Relaxed structures: WFeIr6

In WFeIr6, every Ir atom was replaced by Co, Ru or Pt. Each began in the structure of WFeIr6, and the atoms and the lattice relaxed within its symmetry.

WFeIr6 (P4/mmm), spin-polarized, relaxed in r2SCAN:
{"group": "P4/mmm", "cell": {"a": 5.429, "c": 3.846}, "sites": [["Fe", "1c", 0.5, 0.5, 0], ["Ir", "2f", 0, 0.5, 0], ["Ir", "4k", 0.249, 0.249, 0.5], ["W", "1a", 0, 0, 0]]}

WFeIr6 (P4/mmm), spin-polarized, relaxed in HISS:
{"group": "P4/mmm", "cell": {"a": 5.4, "c": 3.822}, "sites": [["Fe", "1c", 0.5, 0.5, 0], ["Ir", "2f", 0, 0.5, 0], ["Ir", "4k", 0.2474, 0.2474, 0.5], ["W", "1a", 0, 0, 0]]}

WFeIr6 (P4/mmm), spin-polarized, relaxed in HSE06:
{"group": "P4/mmm", "cell": {"a": 5.416, "c": 3.835}, "sites": [["Fe", "1c", 0.5, 0.5, 0], ["Ir", "2f", 0, 0.5, 0], ["Ir", "4k", 0.2481, 0.2481, 0.5], ["W", "1a", 0, 0, 0]]}

WFeCo6 (started in P4/mmm), spin-polarized, not the ground state, relaxed in r2SCAN (doubtful):
{"group": "I4/mmm", "cell": {"a": 7.197, "c": 6.877}, "sites": [["Co", "8h", 0.2494, 0.2494, 0.5], ["Co", "16n", 0, 0.2464, 0.2492], ["Fe", "2a", 0, 0, 0], ["Fe", "2b", 0, 0, 0.5], ["W", "4c", 0, 0.5, 0]]}

WFeRu6 (P4/mmm), spin-polarized, not the ground state, relaxed in r2SCAN:
{"group": "P4/mmm", "cell": {"a": 5.366, "c": 3.804}, "sites": [["Fe", "1c", 0.5, 0.5, 0], ["Ru", "2f", 0, 0.5, 0], ["Ru", "4k", 0.2558, 0.2558, 0.5], ["W", "1a", 0, 0, 0]]}

WFePt6 (P4/mmm), spin-polarized, relaxed in r2SCAN:
{"group": "P4/mmm", "cell": {"a": 5.543, "c": 3.903}, "sites": [["Fe", "1c", 0.5, 0.5, 0], ["Pt", "2f", 0, 0.5, 0], ["Pt", "4k", 0.2467, 0.2467, 0.5], ["W", "1a", 0, 0, 0]]}

WFePt6 (P4/mmm), spin-polarized, relaxed in HISS:
{"group": "P4/mmm", "cell": {"a": 5.549, "c": 3.844}, "sites": [["Fe", "1c", 0.5, 0.5, 0], ["Pt", "2f", 0, 0.5, 0], ["Pt", "4k", 0.2452, 0.2452, 0.5], ["W", "1a", 0, 0, 0]]}

WFePt6 (started in P4/mmm), spin-polarized, relaxed in HSE06:
{"group": "I4/mmm", "cell": {"a": 7.842, "c": 7.767}, "sites": [["Fe", "2a", 0, 0, 0], ["Fe", "2b", 0, 0, 0.5], ["Pt", "8h", 0.2498, 0.2498, 0.5], ["Pt", "16n", 0, 0.2542, 0.2499], ["W", "4c", 0, 0.5, 0]]}

WFeCo6 (I4/mmm), held on the lattice of WFeIr6, spin-polarized, relaxed in PBEsol:
{"group": "I4/mmm", "cell": {"a": 7.638, "c": 7.641}, "sites": [["Co", "8h", 0.2448, 0.2448, 0], ["Co", "16n", 0, 0.26, 0.2462], ["Fe", "2a", 0, 0, 0], ["Fe", "2b", 0, 0, 0.5], ["W", "4c", 0, 0.5, 0]]}

WFeCo6 (I4/mmm), held on the lattice of WFeIr6, spin-polarized, relaxed in r2SCAN (doubtful):
{"group": "I4/mmm", "cell": {"a": 7.677, "c": 7.692}, "sites": [["Co", "8h", 0.2449, 0.2449, 0], ["Co", "16n", 0, 0.2517, 0.2583], ["Fe", "2a", 0, 0, 0], ["Fe", "2b", 0, 0, 0.5], ["W", "4c", 0, 0.5, 0]]}
